Relaxed structures: Sn2GeSiO8

One point defect at a time was put into Sn2GeSiO8: O vacancy (next to 1 Ge and 2 Sn); Ge-on-Sn antisite. The perfect cell has 36 atoms. Its lattice was held, and the atoms relaxed.

A neutral O vacancy (next to 1 Ge and 2 Sn) in Sn2GeSiO8 (C2/m), 36-atom cell, relaxed in LDA (VASP):
35
Lattice="-4.455 2.9924 -4.4755 4.5401 2.9924 -4.5606 0.0426 -5.9848 -4.5181" pbc="T T T"
O 0.824 -1.483 -9.947
O 0.881 1.492 -9.854
Si 0.093 2.999 -9.019
Ge 0.222 -0.027 -8.897
O -0.81 -1.487 -8.306
O 3.768 -1.424 -8.269
O -0.735 1.5 -8.225
O -0.713 4.427 -8.223
O 1.263 -2.946 -7.898
O 1.357 2.95 -7.792
O -3.136 -2.977 -7.694
O -3.165 0.009 -7.715
O 1.434 -0.122 -7.602
Sn 2.35 -4.348 -6.776
Sn -2.184 -1.485 -6.76
Sn 2.333 1.448 -6.768
Sn -2.208 1.529 -6.764
Sn 2.455 -1.677 -6.657
O 3.266 2.995 -5.897
O -1.245 -2.99 -5.776
O -1.231 0.008 -5.848
O 3.289 -0.03 -5.759
O -1.247 3.025 -5.794
O 0.828 1.559 -5.387
O 0.856 -4.392 -5.338
O 0.859 -1.572 -5.296
O -3.631 1.424 -5.294
Si 0.006 2.986 -4.569
Ge 0.048 -5.963 -4.537
Si 0.027 -2.987 -4.506
Ge 0.051 0.006 -4.513
O -0.792 -1.567 -3.688
O -0.824 1.563 -3.748
O 1.323 0.078 -3.176
Sn -2.234 1.493 -2.27

A neutral Ge-on-Sn antisite in Sn2GeSiO8 (C2/m), 36-atom cell, relaxed in LDA (VASP):
36
Lattice="-4.455 2.9924 -4.4755 4.5401 2.9924 -4.5606 0.0426 -5.9848 -4.5181" pbc="T T T"
O -1.161 0.009 -10.37
O 0.978 -1.555 -9.916
O 0.941 1.6 -9.847
Ge 0.143 0.008 -9.08
Si 0.096 3.023 -9.032
O -0.699 -1.569 -8.253
O 3.788 -1.441 -8.23
O -0.696 1.602 -8.215
O -0.76 4.441 -8.246
O 1.362 -2.988 -7.787
O -3.115 -0.024 -7.757
O 1.34 0.025 -7.69
O 1.404 3.105 -7.749
O -3.112 -3.105 -7.622
Sn -2.162 -1.549 -6.782
Sn 2.3 -1.48 -6.781
Sn -2.172 1.48 -6.773
Sn 2.29 1.549 -6.772
O -1.212 -0.025 -5.865
O 3.24 3.105 -5.932
O -1.276 -3.105 -5.805
O 3.242 0.024 -5.797
O -1.235 2.988 -5.767
O 0.888 -4.441 -5.309
O 0.824 -1.602 -5.339
O -3.66 1.441 -5.325
O 0.826 1.569 -5.301
Si 0.032 -3.023 -4.522
Ge -0.016 -0.008 -4.475
Si 0.043 2.992 -4.518
O -0.813 -1.6 -3.707
O -0.85 1.555 -3.638
O 1.289 -0.009 -3.184
Sn 2.27 1.496 -2.28
Ge -2.227 1.496 -2.238
Ge 0 0 0
